Relaxed structures: Fe2CoCuN

In Fe2CoCuN, one N atom in 8 was replaced by C or P. All runs used one cell of 40 atoms, in which the atoms and the lattice relaxed.

Fe2CoCuN (P4/mmm), spin-polarized, relaxed in PBEsol:
{"group": "P4/mmm", "cell": {"a": 3.685, "c": 3.682}, "sites": [["Co", "1a", 0, 0, 0], ["Cu", "1c", 0.5, 0.5, 0], ["Fe", "2e", 0, 0.5, 0.5], ["N", "1b", 0, 0, 0.5]]}

C substituting for N in Fe2CoCuN (P4/mmm), 1 in 8, spin-polarized, relaxed in PBEsol:
{"group": "I4/mmm", "cell": {"a": 7.369, "c": 14.728}, "sites": [["C", "2a", 0, 0, 0], ["Co", "4e", 0, 0, 0.1252], ["Co", "4e", 0, 0, 0.3751], ["Co", "8g", 0, 0.5, 0.125], ["Cu", "16m", 0.2496, 0.2496, 0.1249], ["Fe", "8i", 0, 0.2508, 0], ["Fe", "8j", 0, 0.2501, 0.5], ["Fe", "16n", 0, 0.2499, 0.2501], ["N", "2b", 0, 0, 0.5], ["N", "4c", 0, 0.5, 0], ["N", "4d", 0, 0.5, 0.25], ["N", "4e", 0, 0, 0.2506]]}

P substituting for N in Fe2CoCuN (P4/mmm), 1 in 8, spin-polarized, relaxed in PBEsol:
40
Lattice="0.191 7.4603 -0.0578 -7.475 -0.191 0.0688 3.7651 3.7685 7.3292" pbc="T T T"
Co -7.325 3.625 0.039
Co -3.568 7.329 0.009
Cu -1.724 1.835 0.106
P -0.526 7.862 1.634
Fe 0.339 2.125 1.814
N -3.588 3.545 1.834
N 0.12 3.925 1.838
Fe -3.907 5.387 1.816
Fe 0.215 5.73 1.772
Fe -5.61 7.343 1.843
N -3.797 7.283 1.85
Fe -3.739 1.683 1.881
Fe -5.467 3.589 1.853
Fe -1.757 3.959 1.863
Fe -2.082 6.708 2.128
Cu -1.762 1.739 3.556
Co 0.221 7.412 3.637
Co -3.646 3.531 3.669
Co 0.122 3.748 3.69
Cu 1.951 5.598 3.671
Co -3.764 7.29 3.714
Cu 2.079 9.364 3.65
Cu -1.748 5.389 3.974
Fe -3.502 9.181 5.433
Fe -1.763 3.467 5.471
N -3.644 3.587 5.492
N 0.087 3.687 5.547
Fe 1.961 3.767 5.514
N -3.588 7.32 5.535
Fe -1.712 7.415 5.455
N 0.165 7.411 5.474
Fe 2.024 7.456 5.55
Fe 0.245 9.276 5.458
Fe -3.692 5.454 5.57
Fe 0.199 5.546 5.597
Cu 2.102 9.379 7.247
Co -3.479 3.608 7.287
Cu -1.743 5.515 7.292
Co 0.163 7.368 7.33
Cu -1.696 9.191 7.279
